Crystal record: Ba2PbSnSe3S (Pm)

This crystal was derived from Ba2CaSnSe4 (P2/m) by replacing 25% of the Se by S in an ordered pattern, then replacing Ca by Pb.

Method
Structure relaxed by PBEsol in our DFT code. Relaxed separately: the hybrid HSE06 (our DFT code) and optPBE-vdW (VASP).

Computing times, on virtual CPUs of a shared Intel Xeon server
Method | k-points | One run
PBEsol (our DFT code) | 4×6×4 | 2.2 min on 2 CPUs
optPBE-vdW (VASP) | 4×6×4 | not given
HSE06 (our DFT code) | 2×4×2 | 4.7 min on 1 CPU
One run is the wall time to compute the 8-atom cell from scratch, at fixed geometry with those k-points, plus any analysis of its bands, orbitals and charges, which differs between methods. Semilocal runs correct the energies, forces and stresses of HSE06 (our DFT code) for a coarse k-mesh, and a single run's time leaves them out.

Spin-orbit coupling is left out of the properties listed below, though the crystal holds Pb. The formation energy's elemental references include the S8 molecule. optPBE-vdW is a nonlocal van der Waals functional whose exchange was fitted to molecular dimers. optPBE-vdW typically makes a semiconductor's gap 1.0 eV too narrow. The HSE06 k-mesh is coarse, which can put its gap about 0.05 eV off.

Structure
data_Ba2PbSnSe3S
_symmetry_space_group_name_H-M 'Pm'
_symmetry_Int_Tables_number 6
_cell_length_a 7.647
_cell_length_b 4.409
_cell_length_c 7.725
_cell_angle_alpha 90
_cell_angle_beta 109.64
_cell_angle_gamma 90
loop_
_atom_site_label
_atom_site_fract_x
_atom_site_fract_y
_atom_site_fract_z
Pb1 0.4871 0.5 0.992
S1 0.2572 0 0.7666
Se1 0.7361 0 0.2573
Se2 0.2646 0.5 0.2497
Se3 0.7307 0.5 0.7328
Sn1 0.5093 0 0.4907
Ba1 0.9954 0 0.9973
Ba2 0.0196 0.5 0.5134

Properties
Property | Method and value
Band gap (eV) | PBEsol gives 1.18, HSE06 gives 1.97, optPBE-vdW gives 1.37
Formation energy (eV/atom) | PBEsol gives −1.254, HSE06 gives −1.358, optPBE-vdW gives −1.360
Volume per atom (Å³) | PBEsol gives 30.66, HSE06 gives 32.27, optPBE-vdW gives 32.65
Bulk modulus (GPa) | PBEsol gives 42, HSE06 gives 31

In PBEsol the gap is direct; the valence edge is mainly Se p and Sn s; the conduction edge is mainly Sn p and Pb p. r2SCAN in our DFT code has no result, as its relaxation didn't settle in 14 steps. The machine-learned potential PET-MAD-S 1.6 has no result, as it relaxes the crystal to another structure.

Stability
At 0 K, PBEsol finds no imaginary vibration at the zone centre.